Relaxed structures: V12MnAl3

One point defect at a time was put into V12MnAl3: Al vacancy (site 1 of 2); Al vacancy (site 2 of 2). The perfect cell has 32 atoms. Its lattice was held, and the atoms relaxed.

A neutral Al vacancy (site 1 of 2) in V12MnAl3 (Pmmm), 32-atom cell, relaxed in r2SCAN:
{"group": "Fmmm", "cell": {"a": 9.453, "b": 9.488, "c": 19.009}, "sites": [["Al", "4a", 0, 0, 0], ["Al", "16j", 0.25, 0.25, 0.1259], ["Mn", "8i", 0, 0, 0.2488], ["V", "16l", 0.121, 0.25, 0.25], ["V", "16m", 0, 0.117, 0.3691], ["V", "16m", 0, 0.1245, 0.1284], ["V", "16n", 0.2482, 0, 0.1914], ["V", "16n", 0.2482, 0, 0.0644], ["V", "16o", 0.1294, 0.249, 0.5]]}

A neutral Al vacancy (site 1 of 2) in V12MnAl3 (Pmmm), 32-atom cell, relaxed in PBEsol:
{"group": "Fmmm", "cell": {"a": 9.402, "b": 9.422, "c": 18.901}, "sites": [["Al", "4b", 0, 0, 0.5], ["Al", "16j", 0.25, 0.25, 0.1258], ["Mn", "8i", 0, 0, 0.2507], ["V", "16l", 0.1209, 0.25, 0.25], ["V", "16m", 0, 0.1175, 0.1303], ["V", "16m", 0, 0.1236, 0.3712], ["V", "16n", 0.2487, 0, 0.3085], ["V", "16n", 0.2499, 0, 0.0639], ["V", "16o", 0.1298, 0.2454, 0]]}

A neutral Al vacancy (site 1 of 2) in V12MnAl3 (Pmmm), 32-atom cell, relaxed in r2SCAN+rVV10:
{"group": "Fmmm", "cell": {"a": 9.432, "b": 9.469, "c": 18.964}, "sites": [["Al", "4b", 0, 0, 0.5], ["Al", "16j", 0.25, 0.25, 0.1259], ["Mn", "8i", 0, 0, 0.2511], ["V", "16l", 0.121, 0.25, 0.25], ["V", "16m", 0, 0.117, 0.1306], ["V", "16m", 0, 0.1243, 0.3716], ["V", "16n", 0.2483, 0, 0.3086], ["V", "16n", 0.2489, 0, 0.4356], ["V", "16o", 0.1285, 0.2484, 0]]}

A neutral Al vacancy (site 2 of 2) in V12MnAl3 (Pmmm), 32-atom cell, relaxed in r2SCAN:
{"group": "Fmm2", "cell": {"a": 9.453, "b": 9.488, "c": 19.009}, "sites": [["Al", "4a", 0, 0, 0.1226], ["Al", "4a", 0, 0, 0.3721], ["Al", "4a", 0, 0, 0.6233], ["Al", "8b", 0.25, 0.25, 0.2507], ["Mn", "8b", 0.25, 0.25, 0.5], ["V", "8c", 0, 0.2265, 0.8215], ["V", "8c", 0, 0.2437, 0.4426], ["V", "8c", 0, 0.2479, 0.1862], ["V", "8c", 0, 0.2495, 0.5575], ["V", "8d", 0.1174, 0, 0.7494], ["V", "8d", 0.1247, 0, 0.2472], ["V", "8d", 0.1268, 0, 0.9973], ["V", "8d", 0.1299, 0, 0.499], ["V", "16e", 0.2491, 0.1292, 0.1206], ["V", "16e", 0.2497, 0.1291, 0.3803]]}

A neutral Al vacancy (site 2 of 2) in V12MnAl3 (Pmmm), 32-atom cell, relaxed in PBEsol:
{"group": "Fmm2", "cell": {"a": 9.402, "b": 9.422, "c": 18.901}, "sites": [["Al", "4a", 0, 0, 0.1222], ["Al", "4a", 0, 0, 0.3723], ["Al", "4a", 0, 0, 0.6244], ["Al", "8b", 0.25, 0.25, 0.2505], ["Mn", "8b", 0.25, 0.25, 0.4997], ["V", "8c", 0, 0.2265, 0.8205], ["V", "8c", 0, 0.2453, 0.4425], ["V", "8c", 0, 0.2472, 0.1863], ["V", "8c", 0, 0.2492, 0.5575], ["V", "8d", 0.1175, 0, 0.7509], ["V", "8d", 0.1217, 0, 0.2471], ["V", "8d", 0.1273, 0, 0.9974], ["V", "8d", 0.13, 0, 0.4993], ["V", "16e", 0.2488, 0.1289, 0.8802], ["V", "16e", 0.2492, 0.129, 0.1203]]}

A neutral Al vacancy (site 2 of 2) in V12MnAl3 (Pmmm), 32-atom cell, relaxed in r2SCAN+rVV10:
{"group": "Fmm2", "cell": {"a": 9.432, "b": 9.469, "c": 18.964}, "sites": [["Al", "4a", 0, 0, 0.1225], ["Al", "4a", 0, 0, 0.3719], ["Al", "4a", 0, 0, 0.6232], ["Al", "8b", 0.25, 0.25, 0.2508], ["Mn", "8b", 0.25, 0.25, 0.0001], ["V", "8c", 0, 0.2246, 0.8219], ["V", "8c", 0, 0.2438, 0.4425], ["V", "8c", 0, 0.2478, 0.1862], ["V", "8c", 0, 0.2495, 0.5575], ["V", "8d", 0.1178, 0, 0.7493], ["V", "8d", 0.1247, 0, 0.2471], ["V", "8d", 0.1268, 0, 0.997], ["V", "8d", 0.1299, 0, 0.4989], ["V", "16e", 0.2491, 0.1293, 0.1207], ["V", "16e", 0.2496, 0.1288, 0.3804]]}
